Relaxed structures: Na2LiGaAs2

One point defect at a time was put into Na2LiGaAs2: Li-on-Na antisite (site 2 of 2); As vacancy (site 2 of 2). The perfect cell has 24 atoms. Its lattice was held, and the atoms relaxed.

A neutral Li-on-Na antisite (site 2 of 2) in Na2LiGaAs2 (Cmce), 24-atom cell, relaxed in PBE (GPAW):
24
Lattice="0 0 5.9151 6.0948 -7.096 0 6.0948 7.096 0" pbc="T T T"
Li 1.462 -0.013 0.004
Ga 4.503 0.011 0.011
Ga 7.687 0.011 0.011
Li 10.727 -0.013 0.004
Na 6.095 -4.596 1.316
As 6.095 -1.503 1.314
Na 3.023 -2.533 1.479
Na 9.167 -2.533 1.479
As 3.065 1.533 1.484
As 9.124 1.533 1.484
Li 6.095 2.439 1.528
As 6.095 5.532 1.661
Ga 1.606 -0.015 2.956
Li 4.653 0.04 2.97
Li 7.537 0.04 2.97
Ga 10.583 -0.015 2.956
As 6.095 -5.598 4.251
Na 6.095 -2.496 4.274
As 3.067 -1.518 4.438
As 9.122 -1.518 4.438
Na 3.053 2.529 4.437
Na 9.136 2.529 4.437
Na 6.095 4.586 4.59
As 6.095 1.569 4.661

A neutral As vacancy (site 2 of 2) in Na2LiGaAs2 (Cmce), 24-atom cell, spin-polarized, relaxed in PBE (GPAW):
23
Lattice="0 0 5.9151 6.0948 -7.096 0 6.0948 7.096 0" pbc="T T T"
Li 1.49 -0.05 0.002
Ga 4.379 0.05 0.105
As 6.107 -1.533 1.309
Na 5.981 -4.588 1.358
Na 3.047 -2.535 1.479
Na 9.142 -2.396 1.479
As 9.142 1.49 1.479
Na 6.209 2.507 1.599
As 6.082 5.563 1.648
Ga 1.716 0.05 2.853
Li 4.605 -0.05 2.955
Li 7.541 -0.015 2.961
Ga 10.639 -0.007 2.99
As 6.142 -5.546 4.296
Na 6.035 -2.494 4.309
As 3.047 -1.561 4.436
As 9.142 -1.549 4.436
Na 3.047 2.498 4.436
Na 9.142 2.511 4.436
As 6.047 1.55 4.576
Na 6.154 4.602 4.564
Ga 7.645 -0.007 5.883
Li 10.743 -0.015 5.911
